Relaxed structures: AgTaS3

In AgTaS3, one Ag atom in 6 was replaced by Mg, Pt or Au. All runs used one cell of 30 atoms, in which the atoms and the lattice relaxed.

Mg substituting for Ag in AgTaS3 (Cmcm), 1 in 6, relaxed in r2SCAN:
30
Lattice="0 -0.0284 -7.841 -5.057 6.9818 0.0253 5.057 6.9818 0.0253" pbc="T T T"
Ag -1.526 6.993 -7.807
Ag 1.524 6.994 -7.807
S -1.697 2.347 -7.296
S 1.696 2.347 -7.296
S -0.001 9.397 -7.278
Ta -0.001 3.629 -5.892
S -1.665 5.515 -5.882
S 1.663 5.515 -5.882
Ta -1.7 10.653 -5.871
Ta 1.699 10.653 -5.871
S -0.001 12.551 -5.874
S -1.702 2.382 -4.483
S 1.7 2.382 -4.483
S -0.001 9.398 -4.473
Ag -0.001 0.068 -4.012
Ag -1.635 6.959 -3.906
Ag 1.633 6.959 -3.906
S -0.001 4.544 -3.375
S -1.694 11.574 -3.358
S 1.692 11.574 -3.358
S -0.001 1.401 -1.964
Ta -1.705 3.295 -1.971
Ta 1.703 3.295 -1.971
S -1.671 8.429 -1.954
S 1.669 8.429 -1.954
Ta -0.001 10.292 -1.966
S -3.365 4.645 -0.566
S -0.001 4.56 -0.572
S 3.364 4.645 -0.566
Mg -0.001 13.563 -0.267

Mg substituting for Ag in AgTaS3 (Cmcm), 1 in 6, relaxed in PBEsol:
30
Lattice="0 -0.0077 -7.7575 -4.9806 6.9129 0.0068 4.9806 6.9129 0.0068" pbc="T T T"
Ag -1.516 6.939 -7.749
Ag 1.514 6.939 -7.749
S -1.665 2.32 -7.247
S 1.664 2.32 -7.247
S -0.001 9.3 -7.246
Ta -0.001 3.612 -5.84
S -1.643 5.495 -5.836
S 1.641 5.495 -5.836
Ta -1.675 10.556 -5.84
Ta 1.673 10.556 -5.84
S -0.001 12.436 -5.82
S -1.676 2.357 -4.435
S 1.674 2.357 -4.435
S -0.001 9.295 -4.442
Ag -0.001 0.061 -3.957
Ag -1.614 6.901 -3.89
Ag 1.612 6.901 -3.89
S -0.001 4.527 -3.363
S -1.669 11.476 -3.363
S 1.668 11.476 -3.363
S -0.001 1.399 -1.977
Ta -1.679 3.271 -1.96
Ta 1.677 3.271 -1.96
S -1.648 8.327 -1.96
S 1.646 8.327 -1.96
Ta -0.001 10.197 -1.972
S -0.001 4.533 -0.56
S -3.316 4.603 -0.557
S 3.314 4.603 -0.557
Mg -0.001 13.535 -0.229

Pt substituting for Ag in AgTaS3 (Cmcm), 1 in 6, relaxed in r2SCAN:
{"group": "C2/m", "cell": {"a": 14.031, "b": 10.156, "c": 7.755, "beta": 90.69}, "sites": [["Ag", "2c", 0, 0, 0.5], ["Ag", "4g", 0, 0.2836, 0], ["Ag", "4h", 0, 0.3346, 0.5], ["Pt", "2a", 0, 0, 0], ["S", "4i", 0.0989, 0, 0.2408], ["S", "4i", 0.1718, 0.5, 0.9263], ["S", "4i", 0.173, 0.5, 0.5682], ["S", "8j", 0.1033, 0.3327, 0.2489], ["S", "8j", 0.1723, 0.1651, 0.5688], ["S", "8j", 0.1735, 0.165, 0.9292], ["Ta", "4i", 0.2359, 0.5, 0.2487], ["Ta", "8j", 0.2377, 0.1668, 0.2502]]}

Pt substituting for Ag in AgTaS3 (Cmcm), 1 in 6, relaxed in PBEsol:
{"group": "C2/m", "cell": {"a": 13.851, "b": 9.994, "c": 7.681, "beta": 90.55}, "sites": [["Ag", "2c", 0, 0, 0.5], ["Ag", "4g", 0, 0.2845, 0], ["Ag", "4h", 0, 0.3353, 0.5], ["Pt", "2a", 0, 0, 0], ["S", "4i", 0.0981, 0, 0.2424], ["S", "4i", 0.1704, 0.5, 0.9281], ["S", "4i", 0.1711, 0.5, 0.5664], ["S", "8j", 0.1016, 0.3324, 0.2489], ["S", "8j", 0.1711, 0.1648, 0.5675], ["S", "8j", 0.172, 0.1645, 0.9317], ["Ta", "4i", 0.2357, 0.5, 0.2484], ["Ta", "8j", 0.2379, 0.1668, 0.2505]]}

Au substituting for Ag in AgTaS3 (Cmcm), 1 in 6, relaxed in r2SCAN:
{"group": "C2/m", "cell": {"a": 14.197, "b": 10.162, "c": 7.754, "beta": 90.75}, "sites": [["Ag", "2c", 0, 0, 0.5], ["Ag", "4g", 0, 0.3238, 0], ["Ag", "4h", 0, 0.334, 0.5], ["Au", "2a", 0, 0, 0], ["S", "4i", 0.101, 0, 0.2437], ["S", "4i", 0.1738, 0.5, 0.9273], ["S", "4i", 0.1746, 0.5, 0.5695], ["S", "8j", 0.1037, 0.3334, 0.2498], ["S", "8j", 0.1731, 0.1662, 0.5689], ["S", "8j", 0.175, 0.1672, 0.9268], ["Ta", "4i", 0.2368, 0.5, 0.2497], ["Ta", "8j", 0.2368, 0.1672, 0.2494]]}

Au substituting for Ag in AgTaS3 (Cmcm), 1 in 6, relaxed in PBEsol:
{"group": "C2/m", "cell": {"a": 13.995, "b": 9.998, "c": 7.682, "beta": 90.57}, "sites": [["Ag", "2c", 0, 0, 0.5], ["Ag", "4g", 0, 0.3217, 0], ["Ag", "4h", 0, 0.3341, 0.5], ["Au", "2a", 0, 0, 0], ["S", "4i", 0.1002, 0, 0.2457], ["S", "4i", 0.1719, 0.5, 0.9291], ["S", "4i", 0.1726, 0.5, 0.5676], ["S", "8j", 0.102, 0.3331, 0.25], ["S", "8j", 0.1718, 0.1661, 0.5678], ["S", "8j", 0.1735, 0.1669, 0.9294], ["Ta", "4i", 0.2366, 0.5, 0.2494], ["Ta", "8j", 0.237, 0.1669, 0.2499]]}
